Relaxed structures: Ta3CN2

The amount of Si in Ta3CN2 was varied, by putting it in place of one C atom (site 2 of 2) in cells of 36 and 24 atoms. In each cell the atoms and the lattice relaxed.

Ta3CN2 (Imm2), relaxed in PBEsol (VASP):
{"group": "Imm2", "cell": {"a": 2.961, "b": 5.722, "c": 15.369}, "sites": [["C", "2b", 0, 0.5, 0.113], ["C", "2b", 0, 0.5, 0.4444], ["N", "2a", 0, 0, 0.1107], ["N", "2a", 0, 0, 0.4422], ["N", "2a", 0, 0, 0.7778], ["N", "2b", 0, 0.5, 0.7786], ["Ta", "4d", 0, 0.2482, 0.6667], ["Ta", "4d", 0, 0.2489, 0.9997], ["Ta", "4d", 0, 0.251, 0.3336]]}

Si substituting for C (site 2 of 2) in Ta3CN2 (Imm2), 16.7% Si, relaxed in PBEsol (VASP):
36
Lattice="2.987 5.778 0 5.9809 -5.7816 0 -1.4935 -2.889 -7.7519" pbc="T T T"
Ta 4.485 -1.434 -7.75
Ta 1.494 1.432 -7.75
Ta 4.49 -7.299 -7.632
Ta 4.483 -4.263 -7.632
C 0.02 -2.912 -6.886
C 2.971 -2.869 -6.886
C 5.98 -2.892 -6.854
N 2.989 -0.001 -6.867
N 2.988 -5.782 -6.825
N 0.004 0.002 -6.825
Ta 2.969 -4.326 -5.175
Ta 5.988 -4.332 -5.152
Ta 0.022 -1.455 -5.175
Ta 2.979 -1.45 -5.192
Ta 5.972 -1.452 -5.152
Ta 3 1.448 -5.192
N 4.486 -5.781 -4.352
N 1.496 -2.89 -4.323
N 4.453 -2.883 -4.321
N 1.5 -0.012 -4.349
N 4.478 0.01 -4.349
N 1.526 2.88 -4.321
Ta 4.379 -4.376 -2.644
Ta 1.495 -1.471 -2.586
Ta 4.39 -1.388 -2.64
Ta 7.581 -1.408 -2.644
Ta 1.589 1.385 -2.64
Ta 4.484 1.468 -2.586
C 2.976 -2.885 -1.754
C 3.003 2.882 -1.754
Si 5.98 -2.892 -1.726
N 0.025 -0.034 -1.703
N 2.989 -0.001 -1.701
N 5.954 0.032 -1.703
Ta 2.993 -1.441 -0.001
Ta 2.986 1.439 -0.001

Si substituting for C (site 2 of 2) in Ta3CN2 (Imm2), 25% Si, relaxed in PBEsol (VASP):
24
Lattice="-6.0052 0.0004 0 -3.0022 -5.8059 0 1.5011 2.9029 7.7901" pbc="T T T"
Ta -3.007 -4.427 0.122
Ta -2.998 -1.378 0.122
N -4.506 -2.908 0.926
N -1.499 -2.898 0.926
C -4.504 0 0.882
C -1.501 0 0.895
Ta -7.498 -4.359 2.578
Ta -4.51 -4.362 2.605
Ta -4.512 -1.446 2.578
Ta -1.494 -1.444 2.605
N -6.005 -2.903 3.406
N -3.002 -2.903 3.407
N -5.986 -0.002 3.44
N -3.022 0.003 3.44
Ta -5.918 -1.494 5.135
Ta -3.088 -1.495 5.129
Ta -3.09 1.495 5.135
Ta 0.086 1.496 5.129
C -4.504 0 6.026
N -7.508 -2.924 6.084
N -4.502 -2.881 6.084
Si -1.501 0 6.066
Ta -4.501 -1.439 7.784
Ta -4.507 1.44 7.784
